Relaxed structures: Sc4BiAsSe2

In Sc4BiAsSe2, one Se atom in 8 (site 2 of 2) was replaced by P or S. All runs used one cell of 32 atoms, in which the atoms and the lattice relaxed.

Sc4BiAsSe2 (P2/m), relaxed in r2SCAN:
{"group": "P2/m", "cell": {"a": 6.848, "b": 3.95, "c": 6.925, "beta": 109.3}, "sites": [["As", "1f", 0, 0.5, 0.5], ["Bi", "1a", 0, 0, 0], ["Sc", "2m", 0.2451, 0, 0.7315], ["Sc", "2n", 0.2591, 0.5, 0.2728], ["Se", "1e", 0.5, 0.5, 0], ["Se", "1g", 0.5, 0, 0.5]]}

Sc4BiAsSe2 (P2/m), relaxed in PBEsol:
{"group": "P2/m", "cell": {"a": 6.763, "b": 3.895, "c": 6.85, "beta": 109.2}, "sites": [["As", "1f", 0, 0.5, 0.5], ["Bi", "1a", 0, 0, 0], ["Sc", "2m", 0.248, 0, 0.732], ["Sc", "2n", 0.2631, 0.5, 0.2742], ["Se", "1e", 0.5, 0.5, 0], ["Se", "1g", 0.5, 0, 0.5]]}

Sc4BiAsSe2 (P2/m), relaxed in HSE06:
{"group": "P2/m", "cell": {"a": 6.82, "b": 3.939, "c": 6.907, "beta": 109.33}, "sites": [["As", "1f", 0, 0.5, 0.5], ["Bi", "1a", 0, 0, 0], ["Sc", "2m", 0.2452, 0, 0.7314], ["Sc", "2n", 0.2596, 0.5, 0.2731], ["Se", "1e", 0.5, 0.5, 0], ["Se", "1g", 0.5, 0, 0.5]]}

P substituting for Se (site 2 of 2) in Sc4BiAsSe2 (P2/m), 1 in 8, relaxed in r2SCAN:
{"group": "C2/m", "cell": {"a": 13.682, "b": 15.76, "c": 7.96, "beta": 124.98}, "sites": [["As", "8j", 0.2495, 0.3749, 0.4996], ["Bi", "2a", 0, 0, 0], ["Bi", "2b", 0, 0.5, 0], ["Bi", "4g", 0, 0.2455, 0], ["P", "2c", 0, 0, 0.5], ["Sc", "4i", 0.2344, 0, 0.7263], ["Sc", "4i", 0.2444, 0.5, 0.732], ["Sc", "8j", 0.0051, 0.1193, 0.2802], ["Sc", "8j", 0.0066, 0.374, 0.2673], ["Sc", "8j", 0.2443, 0.2492, 0.7329], ["Se", "2d", 0, 0.5, 0.5], ["Se", "4h", 0, 0.2504, 0.5], ["Se", "8j", 0.2484, 0.3746, 0.9971]]}

P substituting for Se (site 2 of 2) in Sc4BiAsSe2 (P2/m), 1 in 8, relaxed in PBEsol:
{"group": "C2/m", "cell": {"a": 13.522, "b": 15.537, "c": 7.881, "beta": 125.0}, "sites": [["As", "8j", 0.2497, 0.375, 0.4999], ["Bi", "2a", 0, 0, 0], ["Bi", "2b", 0, 0.5, 0], ["Bi", "4g", 0, 0.2456, 0], ["P", "2c", 0, 0, 0.5], ["Sc", "4i", 0.2345, 0, 0.7274], ["Sc", "4i", 0.243, 0.5, 0.7327], ["Sc", "8j", 0.0042, 0.1199, 0.2806], ["Sc", "8j", 0.0056, 0.374, 0.2697], ["Sc", "8j", 0.2429, 0.2492, 0.733], ["Se", "2d", 0, 0.5, 0.5], ["Se", "4h", 0, 0.25, 0.5], ["Se", "8j", 0.2488, 0.3747, 0.9978]]}

P substituting for Se (site 2 of 2) in Sc4BiAsSe2 (P2/m), 1 in 8, relaxed in HSE06:
{"group": "C2/m", "cell": {"a": 13.634, "b": 15.716, "c": 7.936, "beta": 124.94}, "sites": [["As", "8j", 0.2493, 0.3748, 0.4998], ["Bi", "2a", 0, 0, 0], ["Bi", "2b", 0, 0.5, 0], ["Bi", "4g", 0, 0.2449, 0], ["P", "2c", 0, 0, 0.5], ["Sc", "4i", 0.2338, 0, 0.7255], ["Sc", "4i", 0.2449, 0.5, 0.7325], ["Sc", "8j", 0.0051, 0.119, 0.281], ["Sc", "8j", 0.0065, 0.3738, 0.2666], ["Sc", "8j", 0.2443, 0.2488, 0.733], ["Se", "2d", 0, 0.5, 0.5], ["Se", "4h", 0, 0.2506, 0.5], ["Se", "8j", 0.2481, 0.3746, 0.9963]]}

S substituting for Se (site 2 of 2) in Sc4BiAsSe2 (P2/m), 1 in 8, relaxed in r2SCAN:
{"group": "C2/m", "cell": {"a": 13.653, "b": 15.738, "c": 7.95, "beta": 124.91}, "sites": [["As", "8j", 0.25, 0.125, 0.5004], ["Bi", "2a", 0, 0, 0], ["Bi", "2b", 0, 0.5, 0], ["Bi", "4g", 0, 0.245, 0], ["S", "2c", 0, 0, 0.5], ["Sc", "4i", 0.2357, 0, 0.7265], ["Sc", "4i", 0.2441, 0.5, 0.7312], ["Sc", "8j", 0.0055, 0.1198, 0.2821], ["Sc", "8j", 0.0067, 0.3738, 0.268], ["Sc", "8j", 0.244, 0.2491, 0.7327], ["Se", "2d", 0, 0.5, 0.5], ["Se", "4h", 0, 0.2504, 0.5], ["Se", "8j", 0.2493, 0.3751, 0.9989]]}

S substituting for Se (site 2 of 2) in Sc4BiAsSe2 (P2/m), 1 in 8, relaxed in PBEsol:
{"group": "C2/m", "cell": {"a": 13.496, "b": 15.509, "c": 7.873, "beta": 124.96}, "sites": [["As", "8j", 0.2499, 0.125, 0.5001], ["Bi", "2a", 0, 0, 0], ["Bi", "2b", 0, 0.5, 0], ["Bi", "4g", 0, 0.2443, 0], ["S", "2c", 0, 0, 0.5], ["Sc", "4i", 0.2344, 0, 0.7268], ["Sc", "4i", 0.2427, 0.5, 0.7319], ["Sc", "8j", 0.0043, 0.1196, 0.2837], ["Sc", "8j", 0.0057, 0.3736, 0.2695], ["Sc", "8j", 0.2427, 0.2489, 0.7331], ["Se", "2d", 0, 0.5, 0.5], ["Se", "4h", 0, 0.2502, 0.5], ["Se", "8j", 0.2492, 0.375, 0.9988]]}

S substituting for Se (site 2 of 2) in Sc4BiAsSe2 (P2/m), 1 in 8, relaxed in HSE06:
{"group": "C2/m", "cell": {"a": 13.603, "b": 15.689, "c": 7.925, "beta": 124.89}, "sites": [["As", "8j", 0.2499, 0.3749, 0.4999], ["Bi", "2a", 0, 0, 0], ["Bi", "2b", 0, 0.5, 0], ["Bi", "4g", 0, 0.2437, 0], ["S", "2c", 0, 0, 0.5], ["Sc", "4i", 0.234, 0, 0.7254], ["Sc", "4i", 0.2448, 0.5, 0.7316], ["Sc", "8j", 0.005, 0.1188, 0.2847], ["Sc", "8j", 0.0067, 0.3734, 0.2664], ["Sc", "8j", 0.2441, 0.2485, 0.7331], ["Se", "2d", 0, 0.5, 0.5], ["Se", "4h", 0, 0.2509, 0.5], ["Se", "8j", 0.2487, 0.375, 0.9976]]}
